Relaxed structures: AuAlZr2O6

In AuAlZr2O6 at 5 GPa, every Au atom was replaced by Cu, Ag or Hg. Each began in the structure of AuAlZr2O6, and the atoms and the lattice relaxed at 5 GPa within its symmetry.

CuAlZr2O6 (Pmm2), at 5 GPa, relaxed in PBEsol (VASP):
{"group": "Pmm2", "cell": {"a": 3.318, "b": 9.065, "c": 3.969}, "sites": [["Al", "1b", 0, 0.5, 0.7741], ["Cu", "1a", 0, 0, 0.8022], ["O", "1c", 0.5, 0, 0.4559], ["O", "1d", 0.5, 0.5, 0.9247], ["O", "2g", 0, 0.3478, 0.4722], ["O", "2h", 0.5, 0.1772, 0.9368], ["Zr", "2h", 0.5, 0.2218, 0.4224]]}

AgAlZr2O6 (Pmm2), at 5 GPa, relaxed in PBEsol (VASP):
{"group": "Pmm2", "cell": {"a": 3.484, "b": 9.014, "c": 4.01}, "sites": [["Ag", "1a", 0, 0, 0.9547], ["Al", "1b", 0, 0.5, 0.7048], ["O", "1c", 0.5, 0, 0.4569], ["O", "1d", 0.5, 0.5, 0.8022], ["O", "2g", 0, 0.3385, 0.4386], ["O", "2h", 0.5, 0.1927, 0.9562], ["Zr", "2h", 0.5, 0.2229, 0.4557]]}

HgAlZr2O6 (Pmm2), at 5 GPa, relaxed in PBEsol (VASP):
{"group": "Pmm2", "cell": {"a": 3.666, "b": 8.923, "c": 4.051}, "sites": [["Al", "1b", 0, 0.5, 0.6595], ["Hg", "1a", 0, 0, 0.9739], ["O", "1c", 0.5, 0, 0.4783], ["O", "1d", 0.5, 0.5, 0.7077], ["O", "2g", 0, 0.3272, 0.4452], ["O", "2h", 0.5, 0.211, 0.9777], ["Zr", "2h", 0.5, 0.2276, 0.4772]]}
